Computed properties of ZrTaZn (Imma)

This crystal was modelled from ZrTaAl (Imma) by replacing Al by Zn.

Method
We optimised the atoms and lattice with plane-wave r2SCAN, keeping the symmetry. For comparison we relaxed it with the hybrid HSE06.

Computing times, on virtual CPUs of a shared AMD EPYC server
Method | k-points | One run
r2SCAN | 10×10×10 | 73 s on 1 CPU
r2SCAN+SOC | 10×10×10 | 92 s on 2 CPUs
HSE06 | 8×8×8 | 32 s on 8 CPUs
One run is the wall time to compute the 6-atom cell from scratch, at fixed geometry with those k-points, plus any analysis of its bands, orbitals and charges, which differs between methods.

The plasma energy is the unscreened one, from the bands' slopes on the Fermi surface, which was sampled on a fine grid of its own, and not on the k-mesh. It is not the plasmon's energy, which is shifted by transitions between bands. Among metals that have been measured, Drude fits to optical data mostly come within 10% of such values for simple and noble metals. They are up to about 40% lower for transition metals and their compounds, and lower still for strongly correlated ones. The mean over directions is a root mean square. Spin-orbit coupling can matter with Ta: in tests on metals with 5d elements, it lowered the plasma energy by 5% typically and 17% at most. The product ρλ of resistivity and mean free path follows from the Fermi surface alone, which was sampled on a fine grid of its own, and not on the k-mesh. It assumes one mean free path λ for all electrons, and gives neither ρ nor λ by itself. The smaller it is, the less resistivity a thin film's or wire's surfaces add. As a guide to real films it is rough: among metals that have been measured, fits to resistivity against thickness match it for some, and are larger for most, at times tenfold. The mean over directions is a harmonic one. Spin-orbit coupling can matter with Ta: in tests on W and Pt, it raised ρλ by 10 to 25%. HSE06 tends to make a metal's bands too wide and its moments too large, so a GGA is often nearer to measurement.

Structure
The crystal is orthorhombic (Imma). Its primitive cell in POSCAR format:
ZrTaZn
1.0
-2.5843 2.7052 4.0017
2.5843 -2.7052 4.0017
2.5843 2.7052 -4.0017
Zn Zr Ta
2 2 2
Direct
0.5 0 0.5
0 0 0
0.3643 0.6143 0.75
0.6357 0.3857 0.25
0 0.5 0
0 0 0.5

Properties
Method | Formation energy (eV/atom) | Volume per atom (Å³) | Drude plasma energy (mean over directions), in eV | Resistivity times mean free path, ρλ (mean over directions), in 10⁻¹⁶ Ω m²
r2SCAN | −0.076 | 18.65 | 3.17 | 16.5
HSE06 | −0.047 | 18.84 | n/a | n/a

It has no band gap in r2SCAN, and the states at the Fermi level are mainly Zr d and Ta d. It has none in HSE06 either.

Stability
At 0 K, HSE06 finds a vibration that is very soft or unstable.